Relaxed structures: FeCoB

A uniaxial stress strained FeCoB along [010]. Positive strain is tensile. Indices refer to the conventional cell of the ordered crystal (Cm). On the tetragonal axes of the simpler crystal in which Fe and Co aren't told apart, [010] is of the type <001>. The atoms and the rest of the lattice relaxed, so that the only stress is the imposed one.

FeCoB (Cm), spin-polarized, relaxed in PBEsol (VASP):
{"group": "Cm", "cell": {"a": 7.067, "b": 4.144, "c": 6.99, "beta": 90.09}, "sites": [["B", "4b", 0.0003, 0.2456, 0.499], ["B", "4b", 0.0008, 0.2467, 0.0021], ["Co", "2a", 0.0839, 0, 0.7492], ["Co", "2a", 0.0845, 0.5, 0.2505], ["Co", "2a", 0.2475, 0.5, 0.5839], ["Co", "2a", 0.4149, 0.5, 0.2495], ["Fe", "2a", 0.2493, 0.5, 0.9142], ["Fe", "2a", 0.2515, 0, 0.086], ["Fe", "2a", 0.2522, 0, 0.4138], ["Fe", "2a", 0.4139, 0, 0.7507]]}

FeCoB (Cm), -1.6% uniaxial strain along [010], spin-polarized, relaxed in PBEsol (VASP):
{"group": "Cm", "cell": {"a": 7.108, "b": 4.078, "c": 7.015, "beta": 90.1}, "sites": [["B", "4b", 0.4991, 0.2519, 0.998], ["B", "4b", 0.4997, 0.2525, 0.501], ["Co", "2a", 0.0864, 0, 0.7504], ["Co", "2a", 0.2521, 0, 0.4148], ["Co", "2a", 0.4136, 0, 0.7497], ["Co", "2a", 0.4151, 0.5, 0.2509], ["Fe", "2a", 0.0877, 0.5, 0.2492], ["Fe", "2a", 0.2483, 0.5, 0.5873], ["Fe", "2a", 0.2488, 0.5, 0.9132], ["Fe", "2a", 0.2502, 0, 0.0866]]}

FeCoB (Cm), -0.8% uniaxial strain along [010], spin-polarized, relaxed in PBEsol (VASP):
{"group": "Cm", "cell": {"a": 7.087, "b": 4.111, "c": 7.003, "beta": 90.1}, "sites": [["B", "4b", 0.0003, 0.2466, 0.499], ["B", "4b", 0.0008, 0.2475, 0.0021], ["Co", "2a", 0.0844, 0, 0.7492], ["Co", "2a", 0.0855, 0.5, 0.2504], ["Co", "2a", 0.2477, 0.5, 0.5846], ["Co", "2a", 0.4142, 0.5, 0.2495], ["Fe", "2a", 0.2495, 0.5, 0.9138], ["Fe", "2a", 0.2513, 0, 0.0864], ["Fe", "2a", 0.2519, 0, 0.4133], ["Fe", "2a", 0.4131, 0, 0.7507]]}

FeCoB (Cm), +0.8% uniaxial strain along [010], spin-polarized, relaxed in PBEsol (VASP):
{"group": "Cm", "cell": {"a": 7.048, "b": 4.177, "c": 6.977, "beta": 90.09}, "sites": [["B", "4b", 0.0004, 0.2445, 0.499], ["B", "4b", 0.0008, 0.2459, 0.0022], ["Co", "2a", 0.0833, 0, 0.7492], ["Co", "2a", 0.0836, 0.5, 0.2506], ["Co", "2a", 0.2473, 0.5, 0.5832], ["Co", "2a", 0.4155, 0.5, 0.2495], ["Fe", "2a", 0.2489, 0.5, 0.9146], ["Fe", "2a", 0.2517, 0, 0.0856], ["Fe", "2a", 0.2525, 0, 0.4144], ["Fe", "2a", 0.4147, 0, 0.7506]]}

FeCoB (Cm), +1.6% uniaxial strain along [010], spin-polarized, relaxed in PBEsol (VASP):
{"group": "Cm", "cell": {"a": 7.028, "b": 4.211, "c": 6.964, "beta": 90.09}, "sites": [["B", "4b", 0.0004, 0.2433, 0.499], ["B", "4b", 0.0008, 0.2448, 0.0022], ["Co", "2a", 0.0827, 0.5, 0.2506], ["Co", "2a", 0.0828, 0, 0.7492], ["Co", "2a", 0.247, 0.5, 0.5826], ["Co", "2a", 0.4161, 0.5, 0.2495], ["Fe", "2a", 0.2486, 0.5, 0.915], ["Fe", "2a", 0.252, 0, 0.0852], ["Fe", "2a", 0.2529, 0, 0.415], ["Fe", "2a", 0.4155, 0, 0.7505]]}

FeCoB (Cm), +1.6% uniaxial strain along [010], other dimensions held, spin-polarized, relaxed in PBEsol (VASP):
{"group": "Cm", "cell": {"a": 7.067, "b": 4.211, "c": 6.99, "beta": 90.09}, "sites": [["B", "4b", 0.0004, 0.2433, 0.499], ["B", "4b", 0.0008, 0.2448, 0.0023], ["Co", "2a", 0.0828, 0.5, 0.2506], ["Co", "2a", 0.0828, 0, 0.7492], ["Co", "2a", 0.247, 0.5, 0.5825], ["Co", "2a", 0.4159, 0.5, 0.2495], ["Fe", "2a", 0.2486, 0.5, 0.9149], ["Fe", "2a", 0.252, 0, 0.0853], ["Fe", "2a", 0.2529, 0, 0.415], ["Fe", "2a", 0.4153, 0, 0.7505]]}
